Relaxed structures from a DFT study of Si on N's site in GaN (P63mc)

They can include metastable forms and reference structures, such as a clean host or a free molecule. Learned potentials proposed many of the starting structures, and made any amorphous part.

A periodic cell (Ga36N35Si, charge +3), relaxed in r2SCAN:
72
Lattice="9.5516 0 0 4.7758 8.2719 0 0 0 10.3689" pbc="T T T"
Ga 4.765 4.567 -0.001
Ga 11.156 4.601 0.047
Ga 7.962 4.583 0.059
Ga 1.663 0.618 1.81
N 6.426 7.025 1.786
N 3.16 1.802 1.9
N 6.283 1.85 1.921
N 4.734 4.529 1.946
N 12.728 7.247 1.91
N 9.557 7.338 1.943
N 7.988 4.524 1.998
N 11.101 4.546 1.991
Ga 7.613 0.711 2.476
Ga 4.696 0.884 2.601
Ga 3.141 3.638 2.602
Ga 6.356 3.692 2.591
Ga 4.793 6.361 2.572
Ga 8.011 6.361 2.6
Ga 11.106 6.365 2.597
Ga 9.53 3.658 2.76
Si 9.785 1.399 3.389
N 8.196 0.991 4.402
N 4.779 0.979 4.538
N 3.173 3.727 4.545
N 6.391 3.732 4.529
N 4.814 6.462 4.515
N 11.178 6.535 4.53
N 7.945 6.552 4.54
N 1.406 1.112 4.705
N 9.543 3.887 4.758
Ga 6.373 1.926 5.145
Ga 3.17 1.916 5.183
Ga 4.782 4.614 5.165
Ga 7.903 4.734 5.229
Ga 11.198 4.722 5.234
Ga 6.349 7.433 5.184
Ga 9.569 7.408 5.184
Ga 12.797 7.378 5.151
Ga 9.568 2.186 5.626
N 3.176 1.854 7.144
N 6.391 1.861 7.087
N 4.776 4.593 7.106
N 6.368 7.377 7.149
N 9.568 7.372 7.118
N 12.747 7.386 7.091
N 7.936 4.633 7.163
N 11.166 4.639 7.172
N 9.547 1.891 7.469
Ga 4.788 0.93 7.728
Ga 4.763 6.42 7.721
Ga 1.659 0.892 7.811
Ga 7.884 0.889 7.795
Ga 3.19 3.707 7.777
Ga 6.363 3.705 7.779
Ga 7.986 6.462 7.755
Ga 11.154 6.471 7.779
Ga 9.549 3.86 7.858
N 4.795 0.906 9.679
N 3.169 3.68 9.72
N 6.377 3.68 9.732
N 4.742 6.38 9.658
N 8.026 6.383 9.686
N 11.146 6.422 9.727
N 7.926 0.886 9.769
N 9.56 3.711 9.793
N 1.611 0.85 9.901
Ga 9.533 1.848 9.895
Ga 6.381 7.13 10.225
Ga 3.274 1.88 10.31
Ga 6.337 1.856 10.334
Ga 12.741 7.294 10.329
Ga 9.566 7.348 10.354

A periodic cell (Ga36N35Si, charge +5), relaxed in r2SCAN:
72
Lattice="9.5516 0 0 4.7758 8.2719 0 0 0 10.3689" pbc="T T T"
Ga 6.372 1.869 0.047
Ga 4.777 4.596 0.027
Ga 12.764 7.34 0.048
Ga 9.558 7.357 0.047
Ga 3.18 1.867 0.078
Ga 7.938 4.584 0.077
Ga 11.168 4.58 0.081
Ga 6.346 7.34 0.073
Si 9.517 1.807 0.827
N 3.199 1.854 2.026
N 6.365 1.855 1.996
N 4.778 4.596 1.966
N 7.939 4.603 2.023
N 11.168 4.602 2.027
N 6.362 7.334 2.021
N 12.75 7.341 1.998
N 9.555 7.354 1.987
Ga 4.791 0.902 2.633
Ga 3.22 3.697 2.64
Ga 6.338 3.691 2.636
Ga 4.775 6.4 2.635
Ga 7.976 6.447 2.627
Ga 11.137 6.456 2.632
Ga 1.796 0.8 2.712
Ga 7.795 0.823 2.681
Ga 9.552 3.928 2.717
N 1.622 0.906 4.635
N 4.795 0.908 4.571
N 7.952 0.914 4.598
N 3.212 3.692 4.57
N 6.348 3.685 4.572
N 9.556 3.712 4.642
N 4.775 6.412 4.572
N 7.985 6.451 4.565
N 11.144 6.459 4.571
Ga 9.552 1.838 4.997
Ga 3.273 1.89 5.169
Ga 6.328 1.878 5.186
Ga 4.779 4.597 5.249
Ga 7.873 4.646 5.163
Ga 11.238 4.65 5.167
Ga 6.366 7.259 5.163
Ga 12.751 7.298 5.184
Ga 9.561 7.36 5.24
N 9.549 1.836 7.103
N 3.227 1.865 7.145
N 7.896 4.629 7.142
N 11.191 4.62 7.144
N 6.365 7.279 7.141
N 6.327 1.864 7.162
Ga 9.541 3.837 7.235
N 4.768 4.588 7.189
N 12.739 7.299 7.159
N 9.55 7.35 7.188
Ga 1.724 0.827 7.264
Ga 7.823 0.837 7.448
Ga 4.77 0.899 7.844
Ga 3.197 3.683 7.839
Ga 6.343 3.688 7.84
Ga 4.774 6.403 7.84
Ga 11.123 6.437 7.845
Ga 7.977 6.442 7.85
Ga 9.63 1.903 8.976
N 4.772 0.93 9.782
N 3.17 3.669 9.77
N 6.38 3.679 9.768
N 4.784 6.441 9.768
N 7.958 6.432 9.79
N 11.15 6.424 9.783
N 8.181 1.047 10.064
N 1.358 1.056 10.18
N 9.553 3.404 10.206

A periodic cell (Ga70N69Si, charge +5), relaxed in r2SCAN:
140
Lattice="9.5516 5.5146 -5.1844 3.1839 11.0292 5.1844 11.1435 -2.7573 5.1844" pbc="T T T"
N 7.961 4.586 -3.223
N 11.139 4.585 -3.211
Ga 6.349 3.659 -2.578
Ga 9.546 3.682 -2.577
Ga 7.799 6.339 -2.502
Ga 11.334 6.329 -2.49
N 12.76 3.714 -0.661
N 15.979 3.688 -0.65
N 6.364 3.682 -0.633
N 9.547 3.712 -0.643
N 7.967 6.435 -0.624
N 11.148 6.436 -0.616
N 14.344 6.437 -0.624
N 9.559 9.188 -0.616
N 12.753 9.196 -0.591
N 11.159 11.954 -0.623
N 19.348 3.814 -0.305
N 1.352 1.058 -0.217
Ga 9.438 1.894 -0.097
Ga 12.847 1.899 -0.097
Ga 3.161 1.866 0.048
Ga 6.318 1.854 0.002
Ga 4.777 4.593 0.017
Ga 7.949 4.591 0.033
Ga 11.152 4.578 0.019
Ga 14.365 4.607 -0.006
Ga 17.538 4.619 0.015
Ga 6.36 7.343 0.034
Ga 9.555 7.352 0.014
Ga 12.76 7.361 0.023
Ga 15.93 7.358 0.007
Ga 7.951 10.121 0.019
Ga 11.167 10.122 0.023
Ga 14.344 10.117 0.031
Ga 12.749 12.87 0.007
Si 20.665 4.57 0.789
N 4.776 -0.904 1.948
Ga 11.136 1.067 1.87
N 15.926 1.839 1.945
N 9.481 1.872 1.896
N 12.8 1.862 1.893
N 14.332 4.577 1.94
N 9.545 7.346 1.947
N 9.541 12.877 1.939
N 6.363 1.849 1.951
N 3.2 1.859 1.995
N 1.622 4.597 1.996
N 4.775 4.593 1.963
N 7.954 4.595 1.971
N 11.146 4.573 1.953
N 17.506 4.598 1.961
N 6.367 7.345 1.972
N 12.731 7.335 1.963
N 15.928 7.34 1.968
N 19.093 7.352 1.972
N 7.944 10.12 1.954
N 11.129 10.11 1.964
N 14.329 10.11 2.038
N 17.52 10.106 1.955
N 12.732 12.879 1.97
N 15.923 12.872 1.957
Ga 17.535 11.958 2.533
Ga 4.811 0.92 2.617
Ga 7.934 0.938 2.598
Ga 14.351 0.931 2.601
Ga 6.361 3.684 2.612
Ga 9.543 3.7 2.606
Ga 12.741 3.689 2.602
Ga 15.897 3.665 2.607
Ga 4.782 6.421 2.612
Ga 7.956 6.429 2.606
Ga 11.13 6.416 2.577
Ga 14.326 6.408 2.557
Ga 17.514 6.424 2.608
Ga 6.386 9.168 2.607
Ga 9.532 9.184 2.577
Ga 12.699 9.166 2.561
Ga 15.951 9.17 2.565
Ga 19.115 9.211 2.581
Ga 7.977 11.943 2.601
Ga 11.124 11.956 2.556
Ga 14.327 11.983 2.568
Ga 15.944 14.702 2.58
Ga 3.215 3.691 2.653
Ga 20.702 6.653 2.696
Ga 11.23 -0.86 3.747
N 7.974 0.914 4.538
N 14.316 0.909 4.544
N 9.569 3.62 4.55
N 12.717 3.609 4.548
N 11.121 6.395 4.523
N 14.313 6.374 4.507
N 17.541 6.407 4.542
N 3.189 9.2 4.539
N 9.511 9.184 4.523
N 19.151 9.188 4.524
N 7.895 11.96 4.547
N 11.086 11.959 4.506
N 17.567 11.975 4.485
N 20.739 11.987 4.534
N 6.372 3.676 4.568
N 15.926 3.665 4.551
N 4.781 6.432 4.568
N 7.957 6.428 4.555
N 6.331 9.227 4.552
N 12.691 9.161 4.573
N 15.959 9.165 4.624
N 14.327 11.992 4.635
Ga 14.31 10.095 4.864
N 11.148 0.639 4.978
Ga 15.915 7.229 5.089
Ga 12.722 7.263 5.1
Ga 11.062 10.139 5.101
Ga 17.618 10.169 5.088
Ga 9.543 1.805 5.211
Ga 12.753 1.801 5.235
Ga 14.32 4.542 5.186
Ga 7.97 4.582 5.178
Ga 11.143 4.563 5.182
Ga 9.547 7.346 5.163
Ga 6.364 7.363 5.179
Ga 4.745 10.115 5.21
Ga 7.935 10.121 5.182
Ga 20.726 10.132 5.178
Ga 19.15 12.89 5.179
Ga 22.323 12.874 5.198
N 11.159 4.584 7.133
N 14.338 4.583 7.135
N 12.743 7.286 7.093
N 15.915 7.275 7.082
N 9.574 7.363 7.114
Ga 16.045 9.11 7.078
N 11.092 10.146 7.092
N 14.317 10.103 7.065
N 17.566 10.151 7.078
Ga 12.6 9.11 7.291
Ga 12.758 3.703 7.802
Ga 11.124 6.409 7.771
Ga 14.333 6.399 7.783
Ga 9.523 9.182 7.771

A periodic cell (Ga70N69Si, charge +4, atomic moments summing to 0.6 μB), relaxed in r2SCAN:
140
Lattice="9.5516 5.5146 -5.1844 3.1839 11.0292 5.1844 11.1435 -2.7573 5.1844" pbc="T T T"
Si 9.545 5.775 -3.591
N 8.126 4.718 -3.289
N 10.967 4.724 -3.284
Ga 6.296 3.637 -2.582
Ga 9.548 3.48 -2.454
Ga 7.632 6.468 -2.337
Ga 11.472 6.465 -2.337
N 1.666 0.906 -0.746
N 6.389 3.69 -0.662
N 12.71 3.688 -0.659
N 15.895 3.679 -0.651
N 9.549 3.661 -0.584
N 14.326 6.44 -0.642
N 9.554 9.181 -0.628
N 12.743 9.188 -0.634
N 11.144 11.936 -0.649
N 7.931 6.436 -0.518
N 11.172 6.436 -0.517
Ga 3.214 1.844 -0.042
Ga 6.385 1.836 -0.007
Ga 9.551 1.792 0.04
Ga 12.731 1.83 -0.009
Ga 4.78 4.606 -0.001
Ga 14.316 4.606 -0.003
Ga 17.48 4.6 -0.041
Ga 15.925 7.36 0.006
Ga 7.932 10.118 0.017
Ga 11.173 10.112 0.024
Ga 14.339 10.113 0.01
Ga 12.737 12.853 -0.02
Ga 7.954 4.567 0.067
Ga 11.145 4.565 0.066
Ga 6.305 7.386 0.079
Ga 9.551 7.366 0.051
Ga 12.796 7.39 0.084
N 4.749 -0.898 1.942
N 12.745 1.843 1.943
N 3.231 1.873 1.928
N 6.387 1.855 1.94
N 15.941 1.857 1.933
N 1.606 4.574 1.944
N 4.792 4.604 1.945
N 14.298 4.604 1.943
N 17.462 4.626 1.929
N 19.095 7.33 1.944
N 12.733 12.826 1.934
N 9.581 12.884 1.933
N 15.891 12.884 1.941
N 9.556 1.831 1.973
N 7.964 4.588 1.983
N 11.133 4.588 1.983
N 6.366 7.353 1.993
N 9.549 7.35 1.971
N 12.737 7.357 1.997
N 15.909 7.356 1.954
N 7.973 10.117 1.951
N 11.141 10.098 1.956
N 14.322 10.103 1.955
N 17.495 10.112 1.951
Ga 4.844 0.929 2.597
Ga 7.964 0.918 2.594
Ga 11.155 0.923 2.562
Ga 14.328 0.92 2.576
Ga 3.223 3.712 2.609
Ga 6.372 3.681 2.612
Ga 9.548 3.664 2.623
Ga 12.724 3.673 2.605
Ga 15.848 3.682 2.59
Ga 4.777 6.432 2.607
Ga 7.963 6.426 2.614
Ga 11.14 6.43 2.612
Ga 14.326 6.434 2.609
Ga 17.48 6.467 2.606
Ga 6.389 9.19 2.58
Ga 9.552 9.184 2.601
Ga 12.736 9.194 2.615
Ga 15.909 9.191 2.595
Ga 19.08 9.222 2.583
Ga 11.133 11.915 2.596
Ga 14.336 11.917 2.596
Ga 17.505 11.949 2.58
Ga 7.968 11.951 2.58
Ga 15.991 14.663 2.607
Ga 20.698 6.709 2.696
N 9.48 -1.855 4.443
N 7.955 0.915 4.545
N 14.344 0.919 4.532
N 12.73 3.654 4.55
N 15.92 3.679 4.536
N 17.511 6.425 4.547
N 3.184 9.181 4.511
N 6.404 9.172 4.541
N 9.549 9.184 4.542
N 15.921 9.188 4.546
N 19.105 9.176 4.529
N 11.15 11.949 4.536
N 14.324 11.949 4.542
N 20.658 11.922 4.522
N 7.982 11.953 4.532
N 17.501 11.955 4.528
N 11.151 0.887 4.554
N 6.366 3.674 4.552
N 9.553 3.653 4.563
N 4.774 6.431 4.551
N 7.963 6.42 4.555
N 11.135 6.418 4.552
N 14.325 6.419 4.551
N 12.73 9.188 4.558
Ga 11.145 -0.98 4.866
Ga 4.82 10.083 4.993
Ga 22.239 12.835 4.988
Ga 9.549 1.819 5.17
Ga 12.749 1.822 5.167
Ga 7.961 4.585 5.185
Ga 11.14 4.582 5.179
Ga 14.313 4.584 5.176
Ga 6.375 7.331 5.171
Ga 9.549 7.347 5.179
Ga 12.725 7.339 5.162
Ga 15.909 7.35 5.167
Ga 7.981 10.118 5.171
Ga 11.131 10.107 5.166
Ga 14.325 10.105 5.165
Ga 17.517 10.117 5.154
Ga 20.692 10.09 5.163
Ga 19.083 12.873 5.158
N 11.138 4.576 7.132
N 14.334 4.58 7.127
N 12.722 7.331 7.121
N 15.932 7.336 7.121
N 9.533 7.357 7.129
N 11.11 10.124 7.112
N 14.328 10.107 7.128
N 17.546 10.126 7.101
Ga 11.116 6.421 7.734
Ga 14.327 6.424 7.715
Ga 12.7 9.185 7.663
Ga 15.956 9.19 7.66
Ga 12.746 3.708 7.771
Ga 9.546 9.188 7.765

A periodic cell (Ga70N69Si, charge +4, atomic moments summing to 0.6 μB), relaxed in r2SCAN:
140
Lattice="9.5516 5.5146 -5.1844 3.1839 11.0292 5.1844 11.1435 -2.7573 5.1844" pbc="T T T"
N 11.138 4.596 -3.271
N 7.952 4.593 -3.172
Ga 11.202 6.406 -2.651
Ga 6.342 3.652 -2.561
Ga 9.563 3.685 -2.578
Ga 7.691 6.335 -2.447
N 12.744 3.702 -0.666
N 11.121 6.448 -0.707
N 6.361 3.679 -0.62
N 9.557 3.695 -0.638
N 15.961 3.685 -0.643
N 7.94 6.433 -0.59
N 14.32 6.436 -0.641
N 9.548 9.214 -0.584
N 12.739 9.188 -0.616
N 11.156 11.958 -0.613
Ga 9.512 1.869 -0.06
Ga 12.801 1.88 -0.067
N 19.346 3.829 -0.139
Ga 3.212 1.828 -0.031
Ga 6.363 1.847 0.015
Ga 4.768 4.587 0.021
Ga 7.956 4.574 0.032
Ga 11.149 4.609 -0.015
Ga 14.337 4.604 -0.011
Ga 17.489 4.627 0.044
Ga 6.335 7.36 0.041
Ga 9.551 7.355 -0.007
Ga 12.724 7.354 -0.005
Ga 15.903 7.36 -0.001
Ga 7.934 10.138 0.033
Ga 11.175 10.126 0.036
Ga 14.331 10.109 0.018
Ga 12.752 12.87 0.011
Si 20.362 4.797 1.082
N 4.78 -0.914 1.941
N 3.191 1.849 1.921
N 9.511 1.853 1.933
N 12.778 1.851 1.925
N 11.139 4.587 1.937
N 14.295 4.585 1.939
N 9.547 7.343 1.934
N 17.503 10.132 1.945
N 9.576 12.88 1.944
N 6.367 1.839 1.962
N 15.921 1.841 1.959
N 1.593 4.605 2.018
N 4.765 4.585 1.965
N 7.957 4.58 1.968
N 17.425 4.615 1.989
N 6.37 7.319 1.969
N 12.72 7.348 1.953
N 15.903 7.352 1.95
N 19.043 7.414 1.985
N 7.957 10.112 1.964
N 11.147 10.113 1.981
N 14.322 10.114 1.991
N 12.749 12.884 1.967
N 15.92 12.875 1.955
Ga 11.145 1.007 2.125
Ga 4.782 0.914 2.593
Ga 7.937 0.931 2.609
Ga 14.35 0.913 2.598
Ga 3.194 3.671 2.628
Ga 6.358 3.677 2.608
Ga 9.551 3.698 2.599
Ga 12.718 3.688 2.607
Ga 15.84 3.664 2.62
Ga 4.775 6.416 2.61
Ga 7.967 6.418 2.596
Ga 11.13 6.423 2.575
Ga 14.313 6.421 2.562
Ga 17.475 6.453 2.627
Ga 6.401 9.136 2.598
Ga 9.548 9.176 2.576
Ga 12.728 9.179 2.588
Ga 15.93 9.188 2.566
Ga 19.087 9.263 2.6
Ga 8.023 11.943 2.596
Ga 11.155 11.962 2.575
Ga 14.336 11.964 2.584
Ga 17.52 11.969 2.564
Ga 15.928 14.713 2.567
Ga 20.648 6.71 2.741
Ga 11.265 -1.012 3.976
N 4.912 11.862 4.361
N 14.311 0.905 4.543
N 9.574 3.63 4.546
N 7.974 6.414 4.545
N 11.132 6.396 4.526
N 14.322 6.384 4.513
N 3.184 9.206 4.543
N 6.385 9.163 4.539
N 9.545 9.169 4.526
N 15.96 9.168 4.546
N 19.14 9.207 4.538
N 7.986 11.941 4.54
N 11.135 11.964 4.527
N 17.549 11.97 4.517
N 7.967 0.912 4.552
N 12.709 3.603 4.559
N 6.369 3.675 4.558
N 15.91 3.661 4.56
N 4.778 6.427 4.56
N 17.525 6.424 4.554
N 12.733 9.172 4.611
N 14.342 11.96 4.598
N 20.749 12.007 4.558
N 11.137 0.631 5.023
Ga 14.374 10.089 5.019
Ga 12.732 7.266 5.113
Ga 15.911 7.297 5.131
Ga 4.798 10.08 5.149
Ga 11.083 10.14 5.109
Ga 17.563 10.139 5.131
Ga 9.515 1.835 5.225
Ga 7.966 4.583 5.178
Ga 11.144 4.571 5.199
Ga 14.312 4.553 5.192
Ga 6.379 7.331 5.181
Ga 9.556 7.337 5.176
Ga 7.962 10.1 5.171
Ga 20.721 10.141 5.185
Ga 19.133 12.881 5.191
Ga 12.753 1.79 5.261
Ga 22.336 12.878 5.257
N 11.153 4.606 7.149
N 14.33 4.586 7.141
N 12.75 7.303 7.105
N 15.938 7.255 7.071
N 9.572 7.36 7.129
N 11.103 10.141 7.104
N 17.604 10.138 7.07
Ga 12.655 9.145 7.249
N 14.365 10.086 7.203
Ga 16.199 9.027 7.597
Ga 12.75 3.714 7.815
Ga 11.137 6.437 7.793
Ga 14.345 6.409 7.782
Ga 9.53 9.182 7.775

A periodic cell (Ga36N35Si, charge +4, atomic moments summing to 0.6 μB), relaxed in r2SCAN:
72
Lattice="9.5516 0 0 4.7758 8.2719 0 0 0 10.3689" pbc="T T T"
Ga 4.799 4.604 0.009
Ga 7.993 4.639 -0.001
Ga 6.419 7.359 -0.001
Si 8.41 1.141 1.671
N 3.084 1.855 1.907
N 11.12 4.513 1.906
N 7.94 4.636 1.933
N 6.391 7.31 1.935
N 9.559 7.356 1.923
N 4.769 4.581 1.955
N 12.765 7.563 2.048
N 6.592 1.75 2.053
Ga 1.481 0.851 2.545
Ga 4.605 0.906 2.491
Ga 9.455 3.631 2.546
Ga 11.067 6.305 2.481
Ga 3.184 3.676 2.584
Ga 6.398 3.694 2.607
Ga 4.808 6.435 2.606
Ga 7.968 6.435 2.598
Ga 6.877 0.299 3.488
N 1.627 0.939 4.505
N 4.932 0.919 4.455
N 3.233 3.708 4.518
N 6.404 3.732 4.542
N 9.586 3.711 4.511
N 4.841 6.436 4.542
N 8.018 6.471 4.533
N 11.22 6.585 4.453
N 7.955 0.918 4.927
Ga 3.223 1.874 5.127
Ga 11.193 4.623 5.125
Ga 9.631 1.893 5.154
Ga 4.82 4.62 5.195
Ga 7.992 4.644 5.164
Ga 6.421 7.362 5.16
Ga 9.562 7.362 5.219
Ga 6.332 2.03 5.338
Ga 12.883 7.23 5.337
N 3.262 1.857 7.069
N 4.823 4.62 7.14
N 7.975 4.632 7.104
N 11.202 4.655 7.067
N 6.405 7.348 7.1
N 9.604 7.384 7.145
N 6.37 1.9 7.25
N 9.626 1.883 7.216
Ga 7.984 0.933 7.318
N 12.792 7.323 7.25
Ga 1.722 0.886 7.674
Ga 3.229 3.702 7.729
Ga 9.59 3.809 7.673
Ga 4.796 0.933 7.812
Ga 6.407 3.749 7.826
Ga 4.86 6.427 7.824
Ga 11.164 6.445 7.81
Ga 7.997 6.457 7.763
N 1.698 0.898 9.639
N 9.588 3.783 9.638
Ga 9.696 1.925 9.7
N 3.221 3.697 9.685
N 7.996 6.456 9.705
N 4.829 0.942 9.765
N 6.408 3.706 9.77
N 4.824 6.447 9.768
N 11.186 6.466 9.763
N 8.135 1.013 10.257
Ga 3.208 1.879 10.32
Ga 6.371 1.894 10.339
Ga 11.193 4.596 10.322
Ga 12.785 7.318 10.327
Ga 9.566 7.362 10.34

A periodic cell (Ga36N35Si, charge +5), relaxed in HSE06:
72
Lattice="9.5516 0 0 4.7758 8.2719 0 0 0 10.3689" pbc="T T T"
Ga 4.775 4.594 0.028
Ga 9.556 7.356 0.046
Ga 3.178 1.867 0.077
Ga 6.374 1.87 0.051
Ga 7.936 4.58 0.076
Ga 11.166 4.577 0.081
Ga 6.342 7.339 0.071
Ga 12.766 7.34 0.051
Si 9.515 1.805 0.82
N 3.195 1.853 2.027
N 6.37 1.855 1.999
N 4.776 4.595 1.967
N 7.941 4.602 2.024
N 11.165 4.601 2.029
N 6.362 7.335 2.021
N 12.752 7.346 2
N 9.556 7.355 1.987
Ga 4.793 0.904 2.627
Ga 3.218 3.696 2.637
Ga 6.338 3.692 2.633
Ga 4.775 6.4 2.632
Ga 7.977 6.447 2.621
Ga 11.14 6.458 2.626
Ga 1.807 0.792 2.72
Ga 7.79 0.82 2.693
Ga 9.551 3.942 2.726
N 1.621 0.907 4.638
N 4.794 0.908 4.568
N 7.95 0.914 4.606
N 3.213 3.692 4.568
N 6.347 3.684 4.571
N 9.556 3.711 4.645
N 4.773 6.412 4.571
N 7.984 6.451 4.561
N 11.142 6.459 4.567
Ga 9.551 1.837 4.995
Ga 3.274 1.891 5.165
Ga 6.324 1.877 5.188
Ga 4.779 4.598 5.245
Ga 7.87 4.647 5.161
Ga 11.24 4.652 5.164
Ga 6.365 7.257 5.163
Ga 12.748 7.295 5.186
Ga 9.56 7.359 5.237
N 9.552 1.838 7.119
N 3.229 1.865 7.141
N 7.899 4.628 7.139
N 11.192 4.621 7.14
N 6.366 7.282 7.14
N 6.328 1.862 7.164
Ga 9.543 3.836 7.222
N 4.77 4.589 7.188
N 12.738 7.301 7.161
N 9.549 7.35 7.189
Ga 1.725 0.829 7.251
Ga 7.826 0.838 7.451
Ga 4.771 0.9 7.846
Ga 3.198 3.684 7.837
Ga 6.344 3.688 7.839
Ga 4.774 6.404 7.838
Ga 11.124 6.437 7.847
Ga 7.976 6.441 7.851
Ga 9.635 1.903 8.985
N 4.772 0.932 9.785
N 3.168 3.668 9.771
N 6.379 3.679 9.769
N 4.782 6.439 9.768
N 7.955 6.43 9.791
N 11.152 6.424 9.786
N 8.183 1.048 10.065
N 1.356 1.055 10.184
N 9.552 3.401 10.208

A periodic cell (Ga36N35Si, charge +4, net moment 1 μB), relaxed in HSE06:
72
Lattice="9.5516 0 0 4.7758 8.2719 0 0 0 10.3689" pbc="T T T"
Si 9.555 0.128 1.476
N 3.192 1.873 1.943
N 6.371 1.877 1.941
N 4.782 4.57 1.943
N 7.948 4.634 1.943
N 11.166 4.625 1.943
N 9.557 7.383 1.94
N 6.212 7.461 1.913
N 12.891 7.46 1.93
Ga 4.781 0.941 2.604
Ga 3.197 3.695 2.616
Ga 6.37 3.698 2.616
Ga 7.986 6.466 2.594
Ga 11.129 6.463 2.593
Ga 9.555 3.959 2.69
Ga 1.809 1.013 2.829
Ga 7.744 1.004 2.833
Ga 4.784 6.238 2.764
N 4.786 0.942 4.534
N 3.195 3.695 4.547
N 6.374 3.697 4.547
N 7.959 6.46 4.512
N 11.161 6.459 4.512
N 9.559 3.695 4.552
N 4.786 6.431 4.618
N 1.616 0.943 4.663
N 7.949 0.943 4.666
Ga 3.245 1.887 5.245
Ga 6.324 1.89 5.247
Ga 9.558 1.876 5.239
Ga 4.784 4.575 5.245
Ga 7.942 4.62 5.202
Ga 11.178 4.619 5.202
Ga 6.39 7.341 5.23
Ga 12.732 7.34 5.23
Ga 9.56 7.383 5.182
N 7.961 4.596 7.133
N 11.149 4.595 7.133
N 9.555 7.367 7.12
N 9.555 1.845 7.173
N 3.214 1.862 7.155
N 6.345 1.864 7.157
N 4.779 4.59 7.165
N 6.383 7.34 7.154
N 12.727 7.339 7.154
Ga 1.638 0.92 7.688
Ga 7.922 0.92 7.688
Ga 9.554 3.707 7.745
Ga 4.78 6.424 7.739
Ga 7.993 6.425 7.745
Ga 11.117 6.424 7.744
Ga 4.78 0.921 7.792
Ga 3.188 3.69 7.795
Ga 6.372 3.691 7.796
N 1.666 0.909 9.654
N 4.785 0.928 9.745
N 7.906 0.911 9.654
N 3.195 3.688 9.745
N 6.375 3.69 9.746
N 9.56 3.66 9.745
N 4.784 6.444 9.718
N 8.012 6.405 9.715
N 11.108 6.404 9.714
Ga 9.562 1.799 9.976
Ga 6.439 7.32 10.143
Ga 12.679 7.32 10.139
Ga 3.207 1.856 10.338
Ga 6.363 1.858 10.337
Ga 7.965 4.58 10.349
Ga 11.156 4.578 10.347
Ga 9.56 7.373 10.347
Ga 4.785 4.6 10.352

A periodic cell (Ga36N35Si, charge +3), relaxed in HSE06:
72
Lattice="9.5516 0 0 4.7758 8.2719 0 0 0 10.3689" pbc="T T T"
Ga 9.568 7.334 0.006
Ga 7.936 4.592 0.129
Si 10.162 2.983 1.575
N 3.333 1.819 1.935
N 6.421 1.858 1.949
N 11.204 4.431 1.897
N 4.726 4.638 1.926
N 12.706 7.316 1.942
N 6.319 7.442 1.934
N 9.564 7.309 1.956
N 7.72 4.773 2.056
Ga 1.659 0.986 2.492
Ga 4.832 0.867 2.595
Ga 3.262 3.636 2.605
Ga 6.222 3.705 2.597
Ga 11.097 6.322 2.571
Ga 4.782 6.453 2.587
Ga 7.894 6.565 2.621
Ga 7.756 0.772 2.682
Ga 8.863 3.75 3.148
N 4.813 0.902 4.533
N 1.585 0.959 4.495
N 3.198 3.667 4.537
N 4.783 6.43 4.531
N 11.138 6.408 4.51
N 7.97 0.91 4.564
N 6.368 3.681 4.552
N 7.947 6.486 4.567
N 9.455 3.724 4.943
Ga 3.217 1.827 5.143
Ga 9.568 1.769 5.211
Ga 6.351 1.858 5.204
Ga 4.764 4.603 5.201
Ga 11.204 4.613 5.171
Ga 9.562 7.35 5.198
Ga 12.738 7.299 5.17
Ga 6.347 7.386 5.16
Ga 7.773 4.748 5.346
N 3.233 1.818 7.081
N 6.365 1.841 7.132
N 4.792 4.58 7.14
N 11.184 4.58 7.146
N 6.379 7.309 7.105
N 9.557 7.324 7.144
N 12.733 7.301 7.104
N 7.904 4.616 7.25
N 9.564 1.785 7.284
Ga 9.537 3.693 7.269
Ga 1.725 0.84 7.69
Ga 7.87 0.833 7.711
Ga 3.222 3.635 7.746
Ga 4.796 0.891 7.771
Ga 6.344 3.651 7.843
Ga 4.786 6.415 7.768
Ga 7.969 6.447 7.842
Ga 11.142 6.418 7.768
N 1.706 0.851 9.635
N 4.825 0.887 9.719
N 7.938 0.855 9.674
Ga 9.594 1.716 9.659
N 3.238 3.633 9.684
N 4.796 6.421 9.719
N 11.156 6.415 9.717
N 6.405 3.655 9.777
N 7.992 6.388 9.778
Ga 3.252 1.81 10.349
N 9.607 3.493 10.318
Ga 11.281 4.622 10.271
Ga 6.397 1.818 10.358
Ga 4.8 4.588 10.352
Ga 6.386 7.326 10.363
Ga 12.761 7.321 10.351
